Relaxed structures from a DFT study of Ni on Si's site in SiC (F-43m)

They can include metastable forms and reference structures, such as a clean host or a free molecule. Learned potentials proposed many of the starting structures, and made any amorphous part.

A periodic cell (C36NiSi35, charge -2, atomic moments summing to 1.6 μB), relaxed in r2SCAN:
72
Lattice="0 -4.3567 8.7134 8.7134 0 4.3567 -4.3567 8.7134 0" pbc="T T T"
C 1.143 1.142 1.139
C -1.09 3.266 1.091
Si 2.168 0.023 2.163
Si 0.016 2.163 2.163
Si -2.178 4.362 2.172
Si 2.186 4.365 2.185
Si 0.001 6.547 2.178
C 1.092 -1.088 3.263
C -1.089 1.093 3.262
C 3.283 1.089 3.28
C 1.093 3.284 3.273
C -1.087 5.45 3.264
C 3.263 5.462 3.27
C 1.09 7.624 3.269
Si 0 0.007 4.343
Si 2.183 2.185 4.349
Si 6.548 2.163 4.343
Si 4.369 0.006 4.361
Si -2.169 2.177 4.357
Si 0.009 4.361 4.354
Si 4.353 4.377 4.355
Si -2.183 6.537 4.354
Si 2.184 6.554 4.383
Ni 4.362 8.666 4.351
C 3.27 -1.088 5.444
C 1.097 1.088 5.44
C -1.067 3.271 5.421
C 3.268 3.274 5.45
C -3.261 5.444 5.442
C 1.079 5.439 5.45
C 5.447 5.455 5.448
C 5.445 1.094 5.455
C 3.179 7.574 5.528
Si -0.014 -2.197 6.545
Si 4.354 -2.181 6.543
Si 2.176 -0.007 6.537
Si 6.537 -0.013 6.533
Si -0.003 2.176 6.527
Si 4.359 2.179 6.535
Si -2.177 4.337 6.536
Si 2.173 4.36 6.539
Si 4.333 6.546 6.532
C -3.171 3.204 7.538
C 1.095 -1.1 7.623
C 5.423 -1.084 7.64
C -1.07 1.069 7.621
C 3.261 1.092 7.625
C 1.083 3.263 7.627
C 5.448 3.268 7.625
C -1.092 5.443 7.618
C 3.262 5.428 7.645
Si 2.167 -2.202 8.73
Si 6.526 -2.174 8.716
Si 0.006 -0.014 8.712
Si 4.351 -0.003 8.72
Si -2.18 2.188 8.688
Si 2.178 2.181 8.722
Si -0.014 4.36 8.711
Si 4.358 4.352 8.727
C 5.427 -3.27 9.794
C 3.267 -1.075 9.805
C 7.63 -1.079 9.785
C 1.087 1.088 9.805
C 5.45 1.076 9.784
C -1.092 3.264 9.803
C 3.265 3.262 9.812
Si 4.356 -2.167 10.893
Si 6.537 -0.003 10.888
Si 4.385 2.186 10.898
Si 2.188 4.381 10.908
C 7.564 -3.211 11.933
C 5.434 -1.07 11.988

A periodic cell (C36NiSi35, atomic moments summing to 1.5 μB), relaxed in r2SCAN:
72
Lattice="0 -4.3567 8.7134 8.7134 0 4.3567 -4.3567 8.7134 0" pbc="T T T"
C 1.125 1.143 1.098
C -1.095 3.279 1.092
Si 2.175 -0.019 2.166
Si -0.018 2.183 2.17
Si -2.182 4.362 2.184
Si 0.003 6.534 2.181
C 1.086 -1.093 3.263
C -1.095 1.09 3.26
C 3.263 1.091 3.26
C 1.092 3.27 3.264
C -1.09 5.448 3.269
C 3.264 5.446 3.27
C 1.089 7.622 3.272
Si 0 0.004 4.349
Si 4.355 0 4.355
Si 2.177 2.181 4.353
Si 6.525 2.194 4.367
Si -0.002 4.354 4.353
Si 4.353 4.363 4.359
Si -2.178 6.536 4.359
Si 2.174 6.528 4.359
Ni 4.353 8.706 4.355
C 3.269 -1.087 5.445
C 1.091 1.09 5.438
C 5.438 1.095 5.444
C -1.082 3.262 5.437
C 3.267 3.27 5.445
C 1.085 5.437 5.444
C 5.446 5.443 5.449
C -3.264 5.446 5.451
C 3.221 7.583 5.484
Si 0.012 -2.168 6.536
Si 2.181 0.007 6.531
Si 6.528 -0.001 6.53
Si 0.001 2.174 6.534
Si 4.354 2.183 6.536
Si -2.171 4.353 6.536
Si 2.176 4.354 6.537
Si 0.003 6.533 6.533
Si 4.354 6.528 6.532
C 1.098 -1.081 7.619
C 5.436 -1.091 7.63
C -1.079 1.076 7.624
C 3.268 1.093 7.624
C -3.209 3.229 7.602
C 1.09 3.261 7.626
C 5.445 3.268 7.627
C -1.079 5.444 7.622
C 3.266 5.435 7.632
Si 2.189 -2.171 8.692
Si 6.537 -2.178 8.712
Si 0.006 -0.002 8.714
Si 4.355 0.002 8.712
Si -2.171 2.165 8.716
Si 2.181 2.177 8.718
Si 6.534 2.179 8.713
Si 0.005 4.351 8.714
Si 4.359 4.354 8.723
C 5.449 -3.267 9.807
C 3.272 -1.084 9.804
C 7.624 -1.083 9.793
C 1.091 1.088 9.806
C 5.445 1.09 9.804
C -1.085 3.259 9.8
C 3.27 3.264 9.812
Si 4.359 -2.175 10.891
Si 2.181 0 10.891
Si 6.537 0.001 10.891
Si 4.356 2.176 10.903
Si 2.188 4.349 10.908
C 7.594 -3.199 11.968
C 5.436 -1.077 11.98

A periodic cell (C36NiSi35, charge -4), relaxed in r2SCAN:
72
Lattice="0 -4.3567 8.7134 8.7134 0 4.3567 -4.3567 8.7134 0" pbc="T T T"
C -1.096 3.263 1.087
C 1.162 1.153 1.16
Si 2.147 0.011 2.143
Si 0.015 2.142 2.141
Si -2.183 4.351 2.161
Si 2.181 4.355 2.181
Si -0.007 6.538 2.173
C 1.09 -1.098 3.263
C -1.091 1.091 3.258
C 3.276 1.078 3.277
C 1.085 3.278 3.269
C -1.095 5.439 3.26
C 3.252 5.448 3.263
C 1.078 7.616 3.263
Si -0.008 -0.002 4.334
Si 6.56 2.146 4.331
Si 2.176 2.178 4.34
Si 4.347 4.371 4.348
Si 4.365 -0.002 4.357
Si -0.003 4.349 4.354
Si -2.195 6.527 4.35
Si 2.199 6.561 4.375
C 3.263 -1.099 5.44
C 1.087 1.083 5.433
C 5.442 1.086 5.447
C -1.087 3.266 5.427
C 3.26 3.268 5.445
C -3.273 5.438 5.436
C 1.067 5.43 5.437
C 5.441 5.439 5.446
C 3.185 7.546 5.517
Si 2.166 -0.014 6.531
Si 6.561 -0.021 6.502
Si -0.017 2.169 6.525
Si 4.358 2.172 6.526
Si 2.17 4.362 6.533
Si -0.003 6.523 6.537
Si 4.329 6.558 6.504
Si -0.029 -2.215 6.554
Si -2.218 4.331 6.56
C -3.2 3.186 7.543
C 1.091 -1.102 7.612
C 5.425 -1.088 7.625
C -1.082 1.064 7.622
C 3.257 1.085 7.616
C 1.076 3.256 7.617
C 5.442 3.26 7.621
C -1.099 5.436 7.613
C 3.266 5.425 7.635
Si 2.143 -2.22 8.726
Si 6.524 -2.182 8.708
Si -0.002 -0.019 8.703
Si 4.354 -0.007 8.712
Si -2.215 2.199 8.687
Si 2.174 2.175 8.714
Si 6.535 2.166 8.711
Si 4.346 4.347 8.721
Si -0.024 4.354 8.704
C 5.42 -3.279 9.782
C 3.264 -1.079 9.796
C 7.622 -1.083 9.778
C 1.082 1.078 9.798
C 5.432 1.076 9.78
C -1.093 3.254 9.797
C 3.254 3.252 9.8
Si 4.348 -2.179 10.886
Si 6.526 -0.004 10.882
Si 4.371 2.198 10.915
Si 2.194 4.372 10.914
C 7.536 -3.2 11.896
C 5.427 -1.076 11.979
Ni 8.711 -4.356 13.067

A periodic cell (C36NiSi35, charge -3, atomic moments summing to 1 μB), relaxed in r2SCAN:
72
Lattice="0 -4.3567 8.7134 8.7134 0 4.3567 -4.3567 8.7134 0" pbc="T T T"
C 1.173 1.161 1.142
C -1.092 3.27 1.089
Si 0.027 2.167 2.149
Si 2.163 0.018 2.15
Si -2.176 4.357 2.175
Si 0.002 6.545 2.181
C -1.085 1.097 3.248
C 1.094 -1.093 3.261
C 3.283 1.086 3.282
C 1.094 3.284 3.275
C -1.086 5.446 3.269
C 3.255 5.452 3.272
C 1.086 7.621 3.272
Si 0 0.006 4.333
Si 2.184 2.184 4.348
Si 6.548 2.17 4.333
Si 4.372 0.005 4.362
Si -2.168 2.173 4.355
Si 0.003 4.353 4.362
Si 4.352 4.377 4.356
Si -2.186 6.535 4.357
Si 2.187 6.55 4.385
C 3.271 -1.089 5.447
C 1.093 1.09 5.436
C -1.082 3.269 5.434
C -3.265 5.447 5.45
C 1.073 5.428 5.448
C 5.448 1.097 5.451
C 3.269 3.272 5.452
C 5.45 5.44 5.454
C 3.187 7.543 5.508
Si 2.174 -0.002 6.533
Si 6.552 -0.02 6.507
Si -0.006 2.174 6.532
Si 4.365 2.178 6.536
Si 2.178 4.363 6.542
Si 0.001 6.527 6.541
Si 4.336 6.549 6.512
Si -0.021 -2.196 6.559
Si -2.202 4.336 6.565
C 1.1 -1.09 7.617
C 5.432 -1.086 7.631
C -1.07 1.068 7.628
C 3.264 1.093 7.624
C -3.188 3.188 7.57
C 1.086 3.261 7.626
C 5.449 3.267 7.63
C -1.091 5.443 7.621
C 3.273 5.428 7.648
Ni 0.005 -4.351 8.713
Si 2.161 -2.2 8.725
Si 6.531 -2.177 8.713
Si 0.008 -0.013 8.708
Si 4.363 0.002 8.715
Si -2.196 2.188 8.696
Si 2.181 2.18 8.725
Si -0.014 4.358 8.709
Si 4.357 4.351 8.737
C 5.427 -3.27 9.786
C 3.275 -1.07 9.797
C 7.629 -1.074 9.778
C 1.088 1.085 9.805
C 5.45 1.083 9.782
C -1.086 3.257 9.801
C 3.263 3.259 9.821
Si 4.354 -2.169 10.889
Si 2.188 0.004 10.895
Si 6.537 0.002 10.888
Si 4.382 2.185 10.918
Si 2.185 4.385 10.918
C 7.54 -3.184 11.92
C 5.426 -1.063 11.982

A periodic cell (C36NiSi35, charge -1, atomic moments summing to 2.2 μB), relaxed in r2SCAN:
72
Lattice="0 -4.3567 8.7134 8.7134 0 4.3567 -4.3567 8.7134 0" pbc="T T T"
C 1.147 1.144 1.141
C -1.088 3.266 1.09
Si 2.178 0.01 2.177
Si 0.012 2.177 2.173
Si -2.176 4.356 2.176
Si 2.182 4.361 2.184
Si 0 6.538 2.18
C 1.093 -1.092 3.264
C -1.088 1.092 3.257
C 3.281 1.09 3.28
C 1.093 3.28 3.276
C -1.09 5.446 3.267
C 3.264 5.452 3.271
C 1.091 7.622 3.269
Si 0.001 0.004 4.343
Si 6.539 2.179 4.347
Si 4.367 0.001 4.362
Si -2.173 2.175 4.352
Si 2.183 2.183 4.356
Si -0.001 4.355 4.357
Si 4.354 4.368 4.358
Si -2.182 6.535 4.358
Si 2.178 6.537 4.369
C 3.268 -1.091 5.445
C 1.093 1.088 5.44
C 5.452 1.091 5.449
C -1.083 3.262 5.435
C -3.267 5.445 5.447
C 1.076 5.436 5.45
C 3.269 3.272 5.45
C 5.448 5.447 5.45
C 3.219 7.57 5.496
Si -0.009 -2.177 6.534
Si 4.353 -2.181 6.539
Si 2.179 -0.001 6.534
Si 6.541 -0.011 6.529
Si 0 2.175 6.531
Si 4.361 2.179 6.533
Si -2.183 4.345 6.538
Si 2.175 4.358 6.539
Si 4.348 6.536 6.535
C 1.094 -1.093 7.62
C 5.433 -1.09 7.628
C -1.076 1.076 7.623
C 3.266 1.092 7.622
C -3.216 3.214 7.575
C 1.085 3.263 7.626
C 5.447 3.267 7.625
C -1.097 5.444 7.622
C 3.267 5.43 7.639
Ni 0.003 -4.354 8.714
Si 2.178 -2.178 8.723
Si 6.53 -2.179 8.711
Si 0.006 -0.007 8.714
Si 4.358 0.002 8.713
Si -2.18 2.179 8.707
Si 2.18 2.18 8.717
Si -0.011 4.357 8.711
Si 4.357 4.35 8.724
C 5.431 -3.268 9.793
C 3.276 -1.072 9.806
C 7.623 -1.078 9.783
C 1.089 1.089 9.804
C 5.447 1.085 9.79
C -1.091 3.264 9.805
C 3.265 3.262 9.81
Si 4.357 -2.171 10.893
Si 6.537 0.003 10.886
Si 4.366 2.179 10.897
Si 2.18 4.366 10.897
C 7.572 -3.213 11.927
C 5.437 -1.072 11.981

A periodic cell (C36NiSi35, charge +1, atomic moments summing to 0.7 μB), relaxed in r2SCAN:
72
Lattice="0 -4.3567 8.7134 8.7134 0 4.3567 -4.3567 8.7134 0" pbc="T T T"
C 1.117 1.113 1.109
C -1.091 3.274 1.094
Si 2.191 -0.024 2.185
Si -0.024 2.179 2.187
Si -2.18 4.364 2.187
Si 0.005 6.531 2.179
C 1.095 -1.085 3.276
C -1.095 1.093 3.28
C 3.268 1.092 3.266
C 1.099 3.268 3.266
C -1.086 5.45 3.268
C 3.273 5.45 3.271
C 1.086 7.623 3.268
Si 0.004 4.36 4.349
Si 2.173 6.537 4.342
Si 0.007 0.006 4.365
Si 4.356 -0.001 4.361
Si -2.178 2.188 4.365
Si 2.182 2.18 4.359
Si 6.527 2.181 4.389
Si 4.359 4.36 4.365
Si -2.168 6.539 4.36
Ni 4.362 8.691 4.361
C 3.273 -1.087 5.449
C 1.094 1.093 5.447
C -1.075 3.272 5.438
C 3.269 3.273 5.447
C -3.257 5.448 5.441
C 1.101 5.452 5.445
C 5.447 5.456 5.447
C 5.434 1.094 5.453
C 3.223 7.637 5.487
Si 0.033 -2.177 6.533
Si 4.367 -2.171 6.535
Si 2.185 0.007 6.534
Si 0.007 2.184 6.535
Si 4.351 2.186 6.542
Si -2.151 4.375 6.519
Si 2.184 4.361 6.535
Si 4.377 6.543 6.545
Si 6.513 0.022 6.558
C 1.095 -1.084 7.624
C 5.44 -1.085 7.639
C -1.086 1.093 7.624
C 3.268 1.092 7.627
C -3.215 3.275 7.587
C 1.094 3.271 7.624
C 5.446 3.272 7.628
C -1.07 5.45 7.621
C 3.268 5.456 7.624
Si 2.191 -2.178 8.687
Si 6.539 -2.172 8.719
Si 0.005 0.002 8.718
Si 4.35 0.004 8.717
Si -2.165 2.182 8.731
Si 2.178 2.177 8.709
Si 0.011 4.356 8.714
Si 4.364 4.361 8.714
C 5.454 -3.263 9.811
C 3.27 -1.089 9.81
C 7.624 -1.088 9.81
C 1.093 1.09 9.804
C 5.448 1.095 9.815
C -1.077 3.267 9.805
C 3.269 3.269 9.797
Si 4.361 -2.178 10.896
Si 2.18 0 10.889
Si 6.539 0.002 10.902
Si 4.343 2.181 10.888
Si 2.176 4.33 10.89
C 7.602 -3.247 11.969
C 5.448 -1.089 11.985

A periodic cell (C72NiSi71, atomic moments summing to 1.5 μB), relaxed in r2SCAN:
144
Lattice="-8.7134 -6.535 6.535 -8.7134 -6.535 -6.535 8.7134 -6.535 6.535" pbc="T T T"
Si -6.538 -6.553 -4.378
C -7.629 -7.625 -3.28
C -5.452 -5.445 -3.277
Si -4.359 -10.888 -2.175
Si -10.889 -8.712 -2.182
Si -6.54 -8.712 -2.183
Si -4.361 -6.54 -2.181
C -14.147 -11.976 -1.09
C -9.802 -11.981 -1.087
C -5.448 -11.979 -1.089
C -11.975 -9.801 -1.09
C -7.626 -9.801 -1.09
C -3.282 -9.789 -1.088
C -9.798 -7.624 -1.093
C -5.455 -7.621 -1.091
C -3.275 -5.448 -1.091
Si -10.889 -10.891 0.002
Si -6.538 -10.889 0
Si -2.195 -10.874 0.013
Si -8.713 -8.713 0.001
Si -4.366 -8.704 0.002
Si 0 -8.708 -0.001
Si -6.543 -6.534 0
Si -2.181 -6.535 -0.001
Si -4.368 -4.364 0
Si 0.001 -4.362 0.001
Si -2.194 -2.195 -0.003
Ni -0.004 -0.013 -0.003
C -11.98 -11.98 1.09
C -7.625 -11.98 1.089
C -3.278 -11.976 1.088
C 1.13 -11.929 1.084
C -9.801 -9.801 1.092
C -5.45 -9.799 1.09
C -1.097 -9.788 1.089
C -7.627 -7.623 1.094
C -3.272 -7.62 1.089
C 1.09 -7.624 1.09
C -5.454 -5.45 1.092
C -1.09 -5.448 1.089
C -3.284 -3.284 1.091
C 1.093 -3.279 1.089
C -1.148 -1.143 1.113
Si -10.891 -13.072 2.178
Si -6.536 -13.069 2.177
Si -2.184 -13.069 2.164
Si -13.068 -10.89 2.175
Si -8.714 -10.893 2.181
Si -4.362 -10.89 2.179
Si -0.017 -10.889 2.16
Si -10.887 -8.712 2.184
Si -6.537 -8.711 2.183
Si -2.183 -8.705 2.18
Si 2.18 -8.713 2.175
Si -8.711 -6.534 2.189
Si -4.359 -6.533 2.18
Si 0.001 -6.535 2.179
Si -2.181 -4.36 2.177
Si 2.181 -4.362 2.179
Si -0.001 -2.184 2.163
C -9.8 -16.335 3.27
C -5.446 -16.338 3.27
C -11.981 -14.161 3.267
C -7.623 -14.157 3.266
C -3.273 -14.161 3.269
C -9.804 -11.982 3.268
C -5.446 -11.982 3.267
C -1.091 -11.982 3.255
C -11.98 -9.803 3.27
C -7.622 -9.806 3.272
C -3.267 -9.803 3.265
C 1.087 -9.803 3.261
C -9.798 -7.624 3.281
C -5.441 -7.625 3.267
C -1.09 -7.622 3.269
C 3.268 -7.625 3.269
C -3.267 -5.447 3.269
C 1.09 -5.447 3.269
C -1.089 -3.274 3.268
C 3.267 -3.267 3.266
Si -0.002 -13.069 4.347
Si -8.703 -17.422 4.372
Si -10.892 -15.247 4.36
Si -6.532 -15.241 4.354
Si -8.713 -13.07 4.356
Si -4.355 -13.07 4.356
Si -10.894 -10.896 4.357
Si -6.532 -10.896 4.36
Si -2.177 -10.895 4.353
Si 2.172 -10.894 4.351
Si -8.716 -8.717 4.376
Si -4.355 -8.717 4.359
Si -0.003 -8.713 4.356
Si 4.351 -8.718 4.357
Si -6.529 -6.531 4.371
Si -2.178 -6.534 4.359
Si 2.178 -6.536 4.358
Si -4.351 -4.355 4.356
Si 0 -4.358 4.357
C -9.841 -18.454 5.445
C -7.617 -16.323 5.445
C -9.803 -14.158 5.446
C -5.442 -14.157 5.446
C -7.623 -11.984 5.447
C -3.26 -11.986 5.444
C 1.085 -11.982 5.441
C -9.807 -9.813 5.45
C -5.429 -9.821 5.447
C -1.089 -9.805 5.444
C 3.261 -9.807 5.443
C -7.559 -7.673 5.432
C -3.266 -7.626 5.447
C 1.088 -7.625 5.445
C 5.436 -7.631 5.449
Si -6.519 -17.41 6.516
Si -4.346 -15.241 6.532
Si -6.532 -13.072 6.536
Si -2.17 -13.07 6.535
Si -4.346 -10.901 6.537
Si 0 -10.892 6.535
Si -6.519 -8.733 6.542
Si -2.176 -8.716 6.535
Si 2.176 -8.715 6.535
Si -4.353 -6.536 6.536
Si -0.001 -6.535 6.536
Si 4.352 -6.535 6.536
C -5.432 -16.326 7.623
C -3.258 -14.157 7.627
C -5.44 -11.985 7.627
C -1.084 -11.982 7.629
C -3.262 -9.808 7.626
C 1.089 -9.804 7.625
C -5.436 -7.633 7.622
C -1.089 -7.625 7.624
C 3.265 -7.625 7.623
Si -4.352 -13.075 8.716
Si -2.171 -10.893 8.718
Si 2.175 -10.894 8.718
Si -4.35 -8.719 8.714
Si 0.002 -8.712 8.714
Si 4.353 -8.716 8.712
C -3.263 -11.979 9.811
C 1.09 -11.982 9.814
Si -2.175 -13.082 10.914

A periodic cell (C72NiSi71, charge +2), relaxed in r2SCAN:
144
Lattice="-8.7134 -6.535 6.535 -8.7134 -6.535 -6.535 8.7134 -6.535 6.535" pbc="T T T"
Si -8.681 -8.724 -4.343
Si -6.521 -6.571 -4.344
C -5.443 -9.804 -3.265
C -7.622 -7.626 -3.26
C -5.448 -5.446 -3.27
Si -10.888 -8.711 -2.178
Si -6.53 -8.721 -2.168
Si -8.714 -6.535 -2.17
Si -4.352 -6.544 -2.176
C -11.978 -9.802 -1.092
C -7.624 -9.804 -1.088
C -3.263 -9.807 -1.089
C -9.802 -7.624 -1.089
C -5.443 -7.627 -1.089
C -3.269 -5.445 -1.091
Si -10.889 -10.893 -0.001
Si -6.538 -10.893 0.002
Si -2.191 -10.881 0.036
Si -8.713 -8.716 0.001
Si -4.36 -8.713 0.008
Si 0 -8.706 0.001
Si -6.534 -6.536 0
Si -2.179 -6.535 0.001
Si -4.359 -4.358 -0.007
Si 0.001 -4.365 0.001
Si -2.19 -2.19 -0.035
Ni 0.002 0 0
C -11.981 -11.983 1.089
C -7.623 -11.982 1.09
C -3.277 -11.98 1.091
C 1.106 -11.969 1.105
C -9.802 -9.805 1.089
C -5.449 -9.802 1.092
C -1.091 -9.797 1.092
C -7.624 -7.624 1.09
C -3.27 -7.625 1.091
C 1.089 -7.625 1.089
C -5.443 -5.445 1.09
C -1.089 -5.445 1.089
C -3.263 -3.264 1.09
C 1.091 -3.273 1.092
C -1.103 -1.099 1.1
Si -10.889 -13.073 2.178
Si -6.537 -13.07 2.178
Si -2.192 -13.036 2.189
Si -13.07 -10.896 2.174
Si -8.717 -10.897 2.175
Si -4.369 -10.886 2.185
Si -0.033 -10.882 2.191
Si -10.897 -8.722 2.168
Si -6.54 -8.711 2.179
Si -2.184 -8.705 2.186
Si 2.174 -8.714 2.175
Si -8.713 -6.535 2.17
Si -4.354 -6.528 2.177
Si 0 -6.535 2.181
Si -2.174 -4.357 2.176
Si 2.184 -4.365 2.187
C -11.978 -14.163 3.27
C -7.624 -14.16 3.267
C -3.263 -14.16 3.263
C -9.802 -11.982 3.267
C -5.449 -11.98 3.27
C -1.094 -11.979 3.275
C -11.984 -9.805 3.266
C -7.623 -9.8 3.272
C -3.272 -9.801 3.268
C 1.09 -9.808 3.263
C -9.805 -7.627 3.259
C -5.451 -7.625 3.272
C -1.09 -7.625 3.268
C 3.264 -7.628 3.265
C -3.265 -5.444 3.265
C 1.089 -5.446 3.269
C -1.09 -3.263 3.264
Si -6.529 -15.24 4.349
Si -10.896 -10.901 4.349
Si -8.746 -8.725 4.343
Si 4.345 -8.721 4.349
Si -6.523 -6.5 4.346
Si -4.345 -4.35 4.349
Si -10.887 -15.249 4.36
Si -8.713 -13.071 4.355
Si -4.359 -13.063 4.358
Si -6.539 -10.893 4.36
Si -2.186 -10.884 4.367
Si 2.174 -10.896 4.357
Si -4.358 -8.71 4.361
Si -0.005 -8.711 4.359
Si -2.176 -6.534 4.357
Si 2.175 -6.537 4.357
Si 0.004 -4.361 4.361
Si 4.357 -4.361 4.361
C -7.622 -16.331 5.444
C -9.803 -14.161 5.447
C -5.443 -14.16 5.443
C -7.624 -11.981 5.447
C -3.27 -11.981 5.446
C 1.09 -11.983 5.445
C -9.803 -9.809 5.444
C -5.45 -9.8 5.446
C -1.09 -9.803 5.446
C 3.265 -9.805 5.443
C -7.61 -7.636 5.433
C -3.268 -7.625 5.446
C 1.09 -7.627 5.444
C 5.438 -7.628 5.443
C -5.437 -5.443 5.443
C -1.09 -5.447 5.445
C 3.267 -5.447 5.446
Si -6.523 -17.416 6.5
Si -4.354 -15.248 6.527
Si -6.533 -13.071 6.535
Si -2.18 -13.072 6.535
Si -4.354 -10.894 6.543
Si 0 -10.891 6.535
Si -2.176 -8.714 6.537
Si 2.175 -8.714 6.533
Si -4.346 -6.536 6.535
Si 0 -6.537 6.535
Si 4.346 -6.536 6.534
Si -6.523 -8.724 6.569
C -5.45 -16.343 7.625
C -3.27 -14.162 7.625
C -5.444 -11.98 7.627
C -1.09 -11.983 7.624
C -3.265 -9.806 7.627
C 1.089 -9.804 7.623
C -5.438 -7.628 7.626
C -1.09 -7.627 7.625
C 3.268 -7.625 7.623
Si -4.36 -13.079 8.712
Si -2.174 -10.896 8.713
Si 2.184 -10.885 8.704
Si -4.346 -8.721 8.72
Si 0.005 -8.712 8.71
Si 4.357 -8.709 8.709
C -3.265 -11.981 9.806
C 1.091 -11.979 9.797
C -1.09 -9.808 9.807
C 3.271 -9.801 9.8
Si -2.192 -13.106 10.878
Si 0.033 -10.88 10.881
C -1.105 -11.972 11.969

A periodic cell (C72NiSi71, charge -1, atomic moments summing to 2.2 μB), relaxed in r2SCAN:
144
Lattice="-8.7134 -6.535 6.535 -8.7134 -6.535 -6.535 8.7134 -6.535 6.535" pbc="T T T"
C -9.856 -7.677 -5.392
Si -6.541 -6.528 -4.362
C -7.625 -7.624 -3.266
C -5.435 -5.446 -3.257
Si -10.892 -8.716 -2.179
Si -6.539 -8.709 -2.182
Si -8.713 -6.535 -2.183
Si -4.353 -6.532 -2.175
C -11.982 -9.804 -1.087
C -7.624 -9.805 -1.089
C -3.278 -9.792 -1.09
C -9.801 -7.626 -1.089
C -5.449 -7.62 -1.09
C -3.264 -5.446 -1.085
Si -10.893 -10.892 0.002
Si -6.533 -10.892 -0.001
Si -2.174 -10.897 -0.008
Si -8.714 -8.715 0.001
Si -4.36 -8.71 -0.003
Si -0.001 -8.719 0
Si -6.539 -6.535 0
Si -2.174 -6.535 0
Si -4.36 -4.361 0.002
Si 0 -4.351 0
Si -2.173 -2.173 0.006
Ni -0.001 -0.002 0
C -11.983 -11.981 1.09
C -7.623 -11.985 1.086
C -3.268 -11.982 1.088
C 1.14 -11.929 1.142
C -9.803 -9.805 1.09
C -5.444 -9.804 1.087
C -1.09 -9.802 1.088
C -7.626 -7.626 1.089
C -3.264 -7.624 1.085
C 1.087 -7.625 1.091
C -5.45 -5.45 1.089
C -1.088 -5.445 1.091
C -3.278 -3.279 1.09
C 1.088 -3.268 1.089
Si -10.893 -13.069 2.178
Si -6.533 -13.072 2.178
Si -2.175 -13.076 2.174
Si -13.071 -10.888 2.181
Si -8.711 -10.896 2.175
Si -4.353 -10.896 2.174
Si 0.005 -10.898 2.173
Si -10.888 -8.709 2.181
Si -6.535 -8.716 2.179
Si -2.175 -8.717 2.174
Si 2.178 -8.715 2.18
Si -8.714 -6.535 2.183
Si -4.354 -6.538 2.174
Si -0.001 -6.535 2.18
Si -2.179 -4.356 2.181
Si 2.173 -4.353 2.174
Si -0.007 -2.172 2.173
C -11.983 -14.158 3.266
C -7.624 -14.16 3.266
C -3.278 -14.161 3.279
C -9.803 -11.982 3.266
C -5.444 -11.983 3.266
C -1.089 -11.982 3.27
C -11.978 -9.8 3.27
C -7.626 -9.814 3.257
C -3.265 -9.806 3.264
C 1.087 -9.792 3.278
C -9.803 -7.623 3.265
C -5.435 -7.625 3.256
C -1.091 -7.624 3.269
C 3.268 -7.623 3.268
C -3.27 -5.448 3.269
C 1.089 -5.446 3.269
C -1.087 -3.278 3.278
C 3.264 -3.265 3.264
Si -6.539 -15.253 4.361
Si -10.892 -15.25 4.354
Si -8.713 -13.071 4.355
Si -4.36 -13.073 4.361
Si -10.888 -10.889 4.361
Si -6.535 -10.892 4.354
Si -2.176 -10.896 4.353
Si 2.179 -10.89 4.355
Si -8.708 -8.708 4.361
Si -4.358 -8.717 4.353
Si 0.002 -8.71 4.36
Si 4.36 -8.709 4.36
Si -6.54 -6.542 4.361
Si -2.181 -6.537 4.357
Si 2.179 -6.534 4.356
Si -4.361 -4.361 4.361
Si -0.003 -4.36 4.361
Si 4.357 -4.353 4.353
C -7.625 -16.337 5.446
C -9.801 -14.16 5.444
C -5.45 -14.16 5.45
C -7.626 -11.981 5.444
C -3.265 -11.985 5.446
C 1.088 -11.98 5.446
C -9.802 -9.804 5.445
C -5.436 -9.814 5.445
C -1.091 -9.801 5.445
C 3.269 -9.802 5.447
C -7.572 -7.677 5.392
C -3.271 -7.625 5.445
C 1.09 -7.621 5.449
C 5.446 -7.624 5.445
C -5.446 -5.447 5.446
C -1.091 -5.45 5.45
C 3.27 -5.446 5.445
Si -6.541 -17.432 6.542
Si -4.354 -15.245 6.538
Si -6.54 -13.071 6.535
Si -2.175 -13.071 6.535
Si -4.354 -10.896 6.532
Si -0.001 -10.891 6.534
Si -6.541 -8.709 6.527
Si -2.18 -8.713 6.533
Si 2.179 -8.713 6.536
Si -4.363 -6.535 6.535
Si 0 -6.535 6.535
Si 4.363 -6.535 6.534
C -5.436 -16.327 7.624
C -3.265 -14.156 7.624
C -5.451 -11.981 7.62
C -1.088 -11.98 7.623
C -3.27 -9.802 7.622
C 1.089 -9.801 7.623
C -5.447 -7.624 7.623
C -1.091 -7.621 7.62
C 3.27 -7.625 7.624
Si -4.361 -13.068 8.709
Si -2.179 -10.89 8.713
Si 2.174 -10.896 8.716
Si -4.362 -8.709 8.709
Si -0.002 -8.71 8.71
Si 4.357 -8.717 8.717
C -3.279 -11.98 9.791
C 1.088 -11.981 9.801
C -1.088 -9.793 9.791
C 3.264 -9.806 9.805
Si -2.173 -13.063 10.895
Si -0.007 -10.898 10.897
C -1.142 -11.93 11.928
